Mg4TiIn (Amm2)

This crystal was built from Ti5In (Amm2) by replacing 80% of the Ti by Mg in an ordered pattern.

VASP relaxed the cell in r2SCAN, with PBE PAW potentials (Mg, Ti_sv, In_d), a 450 eV cutoff, Gaussian smearing of 0.1 eV. That geometry also served for TASK (VASP). A copy was also relaxed with PBEsol (GPAW) and the machine-learned potential SevenNet-l3i5.

Computing times, on virtual CPUs of a shared AMD EPYC server
Method | k-points | One run
r2SCAN (VASP) | 12×8×12 | not given
PBEsol (GPAW) | 12×8×12 | 12 min on 8 CPUs
TASK (VASP) | 12×8×12 | not given
SevenNet-l3i5 | n/a | under 1 s on 1 CPU
One run is the wall time to compute the 6-atom cell from scratch, at fixed geometry with those k-points, plus any analysis of its bands, orbitals and charges, which differs between methods.

r2SCAN tends to overstate a metal's moments. TASK is a meta-GGA for band gaps, whose exchange depends strongly on the kinetic energy density, with LDA correlation. The density of states is a broadened average over interpolated bands, and can be 20% or more from the value at the Fermi level itself. The spins were started parallel, and another order may lie lower.

Property | r2SCAN | PBEsol | SevenNet-l3i5 | TASK
Formation energy (eV/atom) | 0.036 | 0.072 | 0.081 | n/a
Spin moment per atom (μB) | 0.39 | 0.22 | n/a | 0.52
Volume per atom (Å³) | 21.62 | 21.05 | 21.75 | n/a
Bulk modulus (GPa) | n/a | n/a | 38 | n/a
Density of states within 0.4 eV of E_F (states/eV per atom) | 0.59 | 0.81 | n/a | 0.46

It has no band gap in r2SCAN, and the states at the Fermi level are mainly Ti d.

At 0 K, SevenNet-l3i5 finds it unstable, with imaginary vibration in a supercell of 48 atoms (down to 63i cm⁻¹). In r2SCAN it is unstable against its elements.

The crystal is orthorhombic, Amm2 (No. 38), with a = 5.058 Å, b = 3.105 Å, c = 16.521 Å. Its sites are Mg 2a (0, 0, 0.0044), 2a (0, 0, 0.6808), 2b (1/2, 0, 0.7853), 2b (1/2, 0, 0.4471); Ti 2a (0, 0, 0.3431); In 2b (1/2, 0, 0.1160).